Relaxed structures: ZrTiWSi6

Biaxial strain was applied to ZrTiWSi6 in the (001) plane. Positive strain is tensile. Indices refer to the conventional cell of the ordered crystal (P2). The atoms and the rest of the lattice relaxed, so that the only stress is the imposed one.

ZrTiWSi6 (P2), -1.5% biaxial strain in the (001) plane, relaxed in r2SCAN (VASP):
{"group": "P2", "cell": {"a": 4.704, "b": 6.49, "c": 4.788, "beta": 118.89}, "sites": [["Si", "2e", 0.1505, 0.6736, 0.3095], ["Si", "2e", 0.1618, 0.3319, 0.8481], ["Si", "2e", 0.3289, 0.9942, 0.158], ["Ti", "1c", 0.5, 0.6663, 0], ["W", "1b", 0, 0.0016, 0.5], ["Zr", "1d", 0.5, 0.3328, 0.5]]}

ZrTiWSi6 (P2), -1.5% biaxial strain in the (001) plane, relaxed in PBEsol (VASP):
{"group": "P2", "cell": {"a": 4.681, "b": 6.477, "c": 4.767, "beta": 118.99}, "sites": [["Si", "2e", 0.153, 0.6729, 0.3129], ["Si", "2e", 0.1629, 0.3327, 0.8466], ["Si", "2e", 0.3301, 0.9942, 0.159], ["Ti", "1c", 0.5, 0.6663, 0], ["W", "1b", 0, 0.0017, 0.5], ["Zr", "1d", 0.5, 0.3325, 0.5]]}

ZrTiWSi6 (P2), -0.75% biaxial strain in the (001) plane, relaxed in r2SCAN (VASP):
{"group": "P2", "cell": {"a": 4.739, "b": 6.539, "c": 4.783, "beta": 119.13}, "sites": [["Si", "2e", 0.1512, 0.6738, 0.3103], ["Si", "2e", 0.1604, 0.332, 0.8464], ["Si", "2e", 0.3289, 0.9941, 0.1582], ["Ti", "1c", 0.5, 0.6662, 0], ["W", "1b", 0, 0.0011, 0.5], ["Zr", "1d", 0.5, 0.3331, 0.5]]}

ZrTiWSi6 (P2), -0.75% biaxial strain in the (001) plane, relaxed in PBEsol (VASP):
{"group": "P2", "cell": {"a": 4.717, "b": 6.527, "c": 4.762, "beta": 119.23}, "sites": [["Si", "2e", 0.1537, 0.6731, 0.3137], ["Si", "2e", 0.1617, 0.3328, 0.845], ["Si", "2e", 0.3301, 0.9941, 0.1592], ["Ti", "1c", 0.5, 0.6662, 0], ["W", "1b", 0, 0.0011, 0.5], ["Zr", "1d", 0.5, 0.3328, 0.5]]}

ZrTiWSi6 (P2), +0.75% biaxial strain in the (001) plane, relaxed in r2SCAN (VASP):
{"group": "P2", "cell": {"a": 4.774, "b": 6.638, "c": 4.811, "beta": 119.57}, "sites": [["Si", "2e", 0.1568, 0.668, 0.8423], ["Si", "2e", 0.1585, 0.0061, 0.3288], ["Si", "2e", 0.3118, 0.3257, 0.1527], ["Ti", "1b", 0, 0.334, 0.5], ["W", "1c", 0.5, 0.0001, 0], ["Zr", "1d", 0.5, 0.6662, 0.5]]}

ZrTiWSi6 (P2), +0.75% biaxial strain in the (001) plane, relaxed in PBEsol (VASP):
{"group": "P2", "cell": {"a": 4.754, "b": 6.625, "c": 4.788, "beta": 119.69}, "sites": [["Si", "2e", 0.158, 0.6672, 0.8407], ["Si", "2e", 0.1595, 0.006, 0.3301], ["Si", "2e", 0.3149, 0.3265, 0.155], ["Ti", "1b", 0, 0.3339, 0.5], ["W", "1c", 0.5, 0.0001, 0], ["Zr", "1d", 0.5, 0.6664, 0.5]]}

ZrTiWSi6 (P2), +1.5% biaxial strain in the (001) plane, relaxed in r2SCAN (VASP):
{"group": "P2", "cell": {"a": 4.771, "b": 6.688, "c": 4.825, "beta": 119.33}, "sites": [["Si", "2e", 0.159, 0.6746, 0.8465], ["Si", "2e", 0.1701, 0.9938, 0.3287], ["Si", "2e", 0.3146, 0.332, 0.1562], ["Ti", "1d", 0.5, 0.6659, 0.5], ["W", "1c", 0.5, 0.9992, 0], ["Zr", "1b", 0, 0.3342, 0.5]]}

ZrTiWSi6 (P2), +1.5% biaxial strain in the (001) plane, relaxed in PBEsol (VASP):
{"group": "P2", "cell": {"a": 4.751, "b": 6.675, "c": 4.795, "beta": 119.29}, "sites": [["Si", "2e", 0.1599, 0.6737, 0.8444], ["Si", "2e", 0.1704, 0.9939, 0.33], ["Si", "2e", 0.3175, 0.3327, 0.158], ["Ti", "1d", 0.5, 0.666, 0.5], ["W", "1c", 0.5, 0.9993, 0], ["Zr", "1b", 0, 0.334, 0.5]]}

ZrTiWSi6 (P2), +1.5% biaxial strain in the (001) plane, other dimensions held, relaxed in r2SCAN (VASP):
{"group": "P2", "cell": {"a": 4.796, "b": 6.688, "c": 4.84, "beta": 119.6}, "sites": [["Si", "2e", 0.1588, 0.6748, 0.8469], ["Si", "2e", 0.1704, 0.9939, 0.3291], ["Si", "2e", 0.3145, 0.3316, 0.1571], ["Ti", "1d", 0.5, 0.6661, 0.5], ["W", "1c", 0.5, 0.9995, 0], ["Zr", "1b", 0, 0.334, 0.5]]}

ZrTiWSi6 (P2), +1.5% biaxial strain in the (001) plane, other dimensions held, relaxed in PBEsol (VASP):
{"group": "P2", "cell": {"a": 4.775, "b": 6.675, "c": 4.811, "beta": 119.57}, "sites": [["Si", "2e", 0.1598, 0.6739, 0.8447], ["Si", "2e", 0.1707, 0.994, 0.3303], ["Si", "2e", 0.3173, 0.3324, 0.1588], ["Ti", "1d", 0.5, 0.6661, 0.5], ["W", "1c", 0.5, 0.9995, 0], ["Zr", "1b", 0, 0.3338, 0.5]]}
